Relaxed structures: CdHgSSe

In CdHgSSe, a fraction x of the S atoms was replaced by Te. Every composition used one cell of 16 atoms with 4 of these sites, and the atoms and the lattice relaxed.

Cd2Hg2TeSSe2 (Pm), relaxed in PBEsol (Quantum ESPRESSO):
{"group": "Pm", "cell": {"a": 7.518, "b": 4.349, "c": 7.561, "beta": 109.57}, "sites": [["Cd", "1a", 0.9961, 0, 0.5244], ["Cd", "1b", 0.0027, 0.5, 0.9776], ["Hg", "1a", 0.4958, 0, 0.9971], ["Hg", "1b", 0.5082, 0.5, 0.5035], ["S", "1a", 0.1265, 0, 0.8786], ["Se", "1a", 0.6254, 0, 0.3735], ["Se", "1b", 0.6274, 0.5, 0.8757], ["Te", "1b", 0.1179, 0.5, 0.3695]]}
